Relaxed structures: InGaAlAs3

In InGaAlAs3, one Ga atom in 4 was replaced by Si, Cd or Hg. All runs used one cell of 24 atoms, in which the atoms and the lattice relaxed.

Si substituting for Ga in InGaAlAs3 (P3m1), 1 in 4, spin-polarized, relaxed in r2SCAN (VASP):
{"group": "P3m1", "cell": {"a": 8.25, "c": 10.054}, "sites": [["Al", "1c", "2/3", "1/3", 0.6637], ["Al", "3d", 0.1674, 0.3349, 0.6569], ["As", "1a", 0, 0, 0.5765], ["As", "1b", "1/3", "2/3", 0.2608], ["As", "1c", "2/3", "1/3", 0.9078], ["As", "3d", 0.1658, 0.3316, 0.8996], ["As", "3d", 0.3269, 0.1634, 0.2662], ["As", "3d", 0.5005, 0.001, 0.5856], ["Ga", "3d", 0.0039, 0.5019, 0.3409], ["In", "1b", "1/3", "2/3", 0.998], ["In", "3d", 0.3302, 0.1651, 0.0027], ["Si", "1a", 0, 0, 0.3375]]}

Si substituting for Ga in InGaAlAs3 (P3m1), 1 in 4, spin-polarized, relaxed in PBEsol (Quantum ESPRESSO):
{"group": "P3m1", "cell": {"a": 8.239, "c": 10.04}, "sites": [["Al", "1c", "2/3", "1/3", 0.6646], ["Al", "3d", 0.1673, 0.3345, 0.6566], ["As", "1a", 0, 0, 0.5762], ["As", "1b", "1/3", "2/3", 0.2599], ["As", "1c", "2/3", "1/3", 0.9091], ["As", "3d", 0.1657, 0.3314, 0.8998], ["As", "3d", 0.3275, 0.1638, 0.2658], ["As", "3d", 0.5006, 0.0013, 0.5858], ["Ga", "3d", 0.0044, 0.5022, 0.3411], ["In", "1b", "1/3", "2/3", 0.9973], ["In", "3d", 0.3299, 0.1649, 0.0029], ["Si", "1a", 0, 0, 0.3369]]}

Cd substituting for Ga in InGaAlAs3 (P3m1), 1 in 4, relaxed in r2SCAN (VASP):
{"group": "P3m1", "cell": {"a": 8.246, "c": 10.186}, "sites": [["Al", "1c", "2/3", "1/3", 0.6538], ["Al", "3d", 0.1666, 0.3333, 0.6623], ["As", "1a", 0, 0, 0.5998], ["As", "1b", "1/3", "2/3", 0.2661], ["As", "1c", "2/3", "1/3", 0.8933], ["As", "3d", 0.0009, 0.5005, 0.5822], ["As", "3d", 0.1684, 0.3369, 0.9038], ["As", "3d", 0.3456, 0.1728, 0.2567], ["Cd", "1a", 0, 0, 0.344], ["Ga", "3d", 0.5018, 0.0037, 0.3388], ["In", "1b", "1/3", "2/3", 0.0093], ["In", "3d", 0.3369, 0.1684, 0.0007]]}

Cd substituting for Ga in InGaAlAs3 (P3m1), 1 in 4, relaxed in PBEsol (Quantum ESPRESSO):
{"group": "P3m1", "cell": {"a": 8.229, "c": 10.16}, "sites": [["Al", "1c", "2/3", "1/3", 0.6534], ["Al", "3d", 0.1669, 0.3337, 0.6622], ["As", "1a", 0, 0, 0.5994], ["As", "1b", "1/3", "2/3", 0.2662], ["As", "1c", "2/3", "1/3", 0.8937], ["As", "3d", 0.0011, 0.5005, 0.5817], ["As", "3d", 0.1684, 0.3369, 0.9043], ["As", "3d", 0.3436, 0.1718, 0.2571], ["Cd", "1a", 0, 0, 0.3445], ["Ga", "3d", 0.5018, 0.0037, 0.3378], ["In", "1b", "1/3", "2/3", 0.0098], ["In", "3d", 0.3369, 0.1685, 0.0013]]}

Hg substituting for Ga in InGaAlAs3 (P3m1), 1 in 4, relaxed in r2SCAN (VASP):
{"group": "P3m1", "cell": {"a": 8.246, "c": 10.193}, "sites": [["Al", "1c", "2/3", "1/3", 0.6542], ["Al", "3d", 0.167, 0.3339, 0.6626], ["As", "1a", 0, 0, 0.6006], ["As", "1b", "1/3", "2/3", 0.2656], ["As", "1c", "2/3", "1/3", 0.8932], ["As", "3d", 0.0009, 0.5004, 0.5824], ["As", "3d", 0.1684, 0.3369, 0.9038], ["As", "3d", 0.3466, 0.1733, 0.2562], ["Ga", "3d", 0.5012, 0.0023, 0.3396], ["Hg", "1a", 0, 0, 0.3448], ["In", "1b", "1/3", "2/3", 0.0086], ["In", "3d", 0.3367, 0.1683, 0.9998]]}

Hg substituting for Ga in InGaAlAs3 (P3m1), 1 in 4, relaxed in PBEsol (Quantum ESPRESSO):
{"group": "P3m1", "cell": {"a": 8.233, "c": 10.167}, "sites": [["Al", "1c", "2/3", "1/3", 0.6536], ["Al", "3d", 0.1672, 0.3343, 0.6625], ["As", "1a", 0, 0, 0.6002], ["As", "1b", "1/3", "2/3", 0.2655], ["As", "1c", "2/3", "1/3", 0.8936], ["As", "3d", 0.001, 0.5005, 0.5819], ["As", "3d", 0.1684, 0.3368, 0.9044], ["As", "3d", 0.3446, 0.1723, 0.2566], ["Ga", "3d", 0.5012, 0.0023, 0.3385], ["Hg", "1a", 0, 0, 0.345], ["In", "1b", "1/3", "2/3", 0.009], ["In", "3d", 0.3369, 0.1684, 0.0004]]}
